Crystal record: ScGaAl2N4 (Cm)

The starting structure is that of AlN (P6_3mc), with 1/4 of the Al replaced by Ga and 1/4 of the Al replaced by Sc in one ordered arrangement.

How was it computed?
The geometry is from PBE (VASP, 520 eV cutoff) under symmetry constraints. Single-point runs followed with the hybrid HSE06 (VASP) and SCAN (GPAW). Values from the machine-learned potential MACE-MPA-0 follow a separate relaxation.

Computing times, on virtual CPUs of a shared server
Method | k-points | One run
PBE (VASP) | 8×6×8 | not given
SCAN (GPAW) | 8×6×8 | 9.7 min on 8 CPUs
HSE06 (VASP) | 5×3×5 | not given
MACE-MPA-0 | n/a | under 1 s on 1 CPU
One run is the wall time to compute the 8-atom cell from scratch, at fixed geometry with those k-points, plus any analysis of its bands, orbitals and charges, which differs between methods.

The HSE06 k-mesh misses a band edge, which was reached by a step of 0.08 eV along the PBE bands.

Where are the atoms?
The crystal is monoclinic (Cm). Its primitive cell in extended XYZ format, in Å:
8
Lattice="0 0 -3.2444 0.0023 -5.6188 0 -5.2205 -2.8094 1.6222" pbc="T T T"
N -4.479 -4.753 -1.622
N -2.042 -3.733 0
N -4.553 -7.421 0
N -2.077 -6.567 -1.622
Al -2.591 -4.701 -1.622
Al -2.644 -1.848 0
Sc -5.194 -3.764 0
Ga -0.006 -3.734 0

Sc has 4 N at 2.03 to 2.11 Å; Al has 4 N at 1.89 to 1.98 Å; Ga has 4 N at 1.94 to 2.04 Å.

What does the calculation predict?
Property | Method and value
Band gap (eV) | PBE gives 2.91, HSE06 gives 4.17, SCAN gives 3.42
Formation energy (eV/atom) | PBE gives −1.159, MACE-MPA-0 gives −1.220
Volume per atom (Å³) | PBE gives 11.90, MACE-MPA-0 gives 11.84
Mean static permittivity | PBE gives 10.7
Bulk modulus (GPa) | PBE gives 168, MACE-MPA-0 gives 162
Harmonic-mean electron mass (m_e) | PBE gives 0.282

In PBE the gap is indirect; the valence edge is mainly N p; the conduction edge is mainly N s and Ga s.

What is known of its stability?
At 0 K, PBE finds no imaginary vibration at the zone centre.